Crystal record: Ti4SSe4Te3 (Pm)

Ti4SSe4Te3 was modelled from Mo4SSe4Te3 (Pm; itself made from MoTe2 by substitution) by replacing Mo by Ti.

Method
Structure relaxed by rVV10 in a DFT program.

Computing times, on virtual CPUs of a shared Intel Xeon (Granite Rapids) server
Method | k-points | One run
rVV10 | 6×9×3 | 3.2 min on 2 CPUs
One run is the wall time to compute the 12-atom cell from scratch, at fixed geometry with those k-points, plus any analysis of its bands, orbitals and charges, which differs between methods.

An atom moved by 0.9 Å as the cell relaxed, so its bonds may not be those that it was built with. The density of states is a broadened average over interpolated bands, and can be 20% or more from the value at the Fermi level itself. The formation energy's elemental references include the S8 molecule. The geometry comes from the rVV10 functional, which tends to make lattice constants too large, by up to about 3%.

Structure
The crystal is monoclinic (Pm). Its primitive cell in POSCAR format:
Ti4SSe4Te3
1.0
-6.2421 0 -0.0753
0 3.5906 0
-0.1613 0 -12.9656
S Se Ti Te
1 4 4 3
Direct
0.3131 0.5 0.3547
0.6912 0.5 0.636
0.8172 0 0.1324
0.1792 0 0.8707
0.3157 0.5 0.115
0.5173 0 0.7527
0.9927 0.5 0.2467
0.0203 0.5 0.7526
0.4676 0 0.2446
0.8056 0 0.3919
0.682 0.5 0.8996
0.1981 0 0.6033

Properties
Method | Formation energy (eV/atom) | Volume per atom (Å³) | Density of states within 0.4 eV of E_F (states/eV per atom)
rVV10 | −0.851 | 24.21 | 0.63

It has no band gap in rVV10, and the states at the Fermi level are mainly Ti d.